Crystal record: VMoNi8 (P4/m)

This crystal was modelled from MoNi4 (I4/m) by replacing 50% of the Mo by V in an ordered pattern.

Method
The geometry is from r2SCAN (our DFT code, 500 eV cutoff) under symmetry constraints. Values from the hybrid HSE06 (our DFT code), PBEsol (our DFT code) and the machine-learned potential MACE-MPA-0 follow a separate relaxation.

Computing times, on virtual CPUs of a shared AMD EPYC server
Method | k-points | One run
r2SCAN (our DFT code) | 8×5×5 | 44 s on 1 CPU
r2SCAN (VASP) | 8×5×5 | not given
PBEsol (our DFT code) | 8×5×5 | 23 s on 1 CPU
SCAN (VASP) | 8×5×5 | not given
OFR2 (VASP) | 8×5×5 | not given
HSE06 (our DFT code) | 8×5×5 | 2.1 min on 4 CPUs
HISS (our DFT code) | 8×5×5 | 81 s on 4 CPUs
MACE-MPA-0 | n/a | under 1 s on 1 CPU
PBEsol+DMFT (w2dynamics) | 10×6×6 | not given
One run is the wall time to compute the 10-atom cell from scratch, at fixed geometry with those k-points, plus any analysis of its bands, orbitals and charges, which differs between methods. DMFT's k-points and times are for primitive cells, which can have fewer atoms, and one run covers its bands and all the iterations of its loop.

The properties listed below are for a state with no moment on Ni. HSE06 tends to make a metal's bands too wide and its moments too large, so a GGA is often nearer to measurement. The density of states is a broadened average over interpolated bands, and can be 20% or more from the value at the Fermi level itself.

Structure
The crystal is tetragonal (P4/m). Its primitive cell in fractional coordinates:
a, b, c = 3.486, 5.631, 5.631 Å; α, β, γ = 90°, 90°, 90°
Ni 0 0.6007 0.8039
Ni 0.5 0.0974 0.2978
Ni 0.5 0.9026 0.7022
Ni 0 0.3993 0.1961
Ni 0 0.8039 0.3993
Ni 0.5 0.2978 0.9026
Ni 0.5 0.7022 0.0974
Ni 0 0.1961 0.6007
V 0 0 0
Mo 0.5 0.5 0.5

Stability
At 0 K, PBEsol finds no imaginary vibration at the zone centre.

Properties
Property | r2SCAN | HSE06 | PBEsol | MACE-MPA-0
Formation energy (eV/atom) | −0.088 | 0.039 | −0.149 | −0.123
Volume per atom (Å³) | 11.06 | 10.99 | 10.96 | 11.50
Bulk modulus (GPa) | 243 | 237 | 246 | 213
Density of states within 0.4 eV of E_F (states/eV per atom) | 1.17 | 0.61 | 1.22 | n/a
Shear modulus (GPa) | 96 | 89 | 101 | 88
Debye temperature from elasticity (K) | 482 | 464 | 494 | 465

It has no band gap in r2SCAN, and the states at the Fermi level are mainly Ni d. It has none in HSE06 or HISS either. Dynamical mean-field theory (PBEsol+DMFT in w2dynamics; U = 3.2 eV and J = 0.53 eV on Mo d; U = 8.5 eV and J = 0.93 eV on Ni d; U = 4.9 eV and J = 0.64 eV on V d) describes the paramagnet at 600 K. Such results depend on U and J. The paramagnet is a Fermi liquid. It has a mass enhancement of 1.5 and no large unscreened d moment.